Magnetic moments of Hf2CoP2 (P63/mmc)

The starting structure is that of Dy2NiAs2 (P63/mmc), with Ni replaced by Co, As replaced by P, and Dy replaced by Hf.

VASP relaxed the atoms and the lattice in PBE, with PBE PAW potentials (P, Co, Hf_pv), a 520 eV cutoff, Gaussian smearing of 0.1 eV and 8×8×2 k-points along the computed cell's own vectors. The spins are collinear and spin–orbit coupling is left out, so no moment has an orbital part. An atom's moment is the part within a sphere round it, so the atoms' moments needn't add up to the cell's. In a test, a search of spin orders like the one below ended with antiparallel spins for three in four known antiferromagnets, and with parallel ones for seven in eight ferromagnets.

Computing times, on virtual CPUs of a shared server
Method | k-points | Work | Runs | Total CPU time
PBE (VASP) | 8×8×2 | 1 cell of 10 atoms, relaxed | 10 | 3.1 h
A total includes any relaxation, mostly from another method's geometry, and further runs for band edges, spin states, other properties or references, whose cells and meshes can differ.

A machine-learned potential finds that the relaxed structure, once disturbed, distorts and gains about 32 meV per atom or more. The PBE formation energy is against the pure elements, each relaxed by the same method, and has no fitted corrections. In a test on known compounds, such values lay typically 0.05 eV per atom from measured enthalpies, and over 0.18 in one case of ten. It doesn't show whether the crystal is stable against other compounds.

Net spin moment of the 10-atom cell: PBE gives 0.58 μB
Formation energy: PBE gives −1.138 eV/atom
Volume: PBE gives 15.61 Å³ per atom

In PBE the state given has parallel spins, and no gap or one of under 0.1 eV. Its spins started with sizes of 2.5 μB on Co. The crystal was first relaxed from a start with parallel spins, and two other patterns of signs were then tried at that geometry. The first state is the one given. The nearest other had no atom with a moment of 0.1 μB or more, with a net moment of 0.00 μB for this cell, and lay 4 meV per atom of Co above it. So small a difference leaves the true order open. The relaxation kept the symmetry of the atoms and their starting spins. Any distortions of under 0.02 Å were then averaged out.

The crystal is hexagonal, P63/mmc (No. 194), with a = 3.799 Å, c = 12.487 Å. These and the sites are of the conventional cell, and the computed one has 10 atoms.

Element | Site | Position | Spin moment in PBE (μB)
P | 2a | 0, 0, 0 | 0.01
P | 2d | 2/3, 1/3, 1/4 | 0.00
Co | 2b | 0, 0, 1/4 | 0.25
Hf | 4f | 1/3, 2/3, 0.1132 | 0.00